Trigonal Ge6SSeTe4 from first principles

The starting structure is that of Ge3SeTe2 (P-3m1), with 1/2 of the Se replaced by S in one ordered arrangement.

Method
The geometry is from r2SCAN (VASP, 500 eV cutoff) under symmetry constraints. Single-point runs followed with the hybrid HSE06 (VASP). Values from PBEsol (VASP) follow a separate relaxation.

Computing times, on virtual CPUs of a shared AMD EPYC server
Method | k-points | One run
r2SCAN (VASP) | 7×7×1 | not given
r2SCAN (GPAW) | 7×7×1 | 5.7 min on 4 CPUs
PBEsol (VASP) | 7×7×1 | not given
revTPSS (VASP) | 7×7×1 | not given
LC-ωPBE (VASP) | 4×4×1 | not given
HSE06 (VASP) | 4×4×1 | not given
One run is the wall time to compute the 12-atom cell from scratch, at fixed geometry with those k-points, plus any analysis of its bands, orbitals and charges, which differs between methods.

A machine-learned potential finds that this structure, once disturbed, distorts and gains at least 25 meV per atom. Spin-orbit coupling is left out of the properties listed below, though the crystal holds Te. The formation energy's elemental references include the S8 molecule.

Structure
The crystal is trigonal (P-3m1). Its primitive cell in extended XYZ format, in Å:
12
Lattice="4.1204 0 0 -2.0602 3.5683 0 0 0 20.1127" pbc="T T T"
S 0 0 0
Ge 0 0 4.962
Ge 0 2.379 1.427
Ge 2.06 1.189 8.497
Ge 0 0 15.151
Ge 0 2.379 11.616
Ge 2.06 1.189 18.686
Se 0 0 10.056
Te 0 2.379 6.735
Te 2.06 1.189 3.19
Te 0 2.379 16.922
Te 2.06 1.189 13.378

Properties
Method | Band gap (eV) | Formation energy (eV/atom) | Volume per atom (Å³)
r2SCAN | 0.20 | −0.023 | 24.64
HSE06 | 0.53 | n/a | n/a
PBEsol | 0.16 | −0.122 | 23.86

The r2SCAN gap is so narrow that the bands may be crossed or inverted. LC-ωPBE typically makes a semiconductor's gap 4.5 eV too wide. The hybrid LC-ωPBE in the program VASP disagrees on the band gap, giving 3.84 eV. VdW-DF2 in the program VASP disagrees on the volume per atom, giving 28.86 Å³.

Stability
At 0 K, the machine-learned potential MACE-MPA-0 finds it unstable, with imaginary vibration at the zone centre (down to 86i cm⁻¹).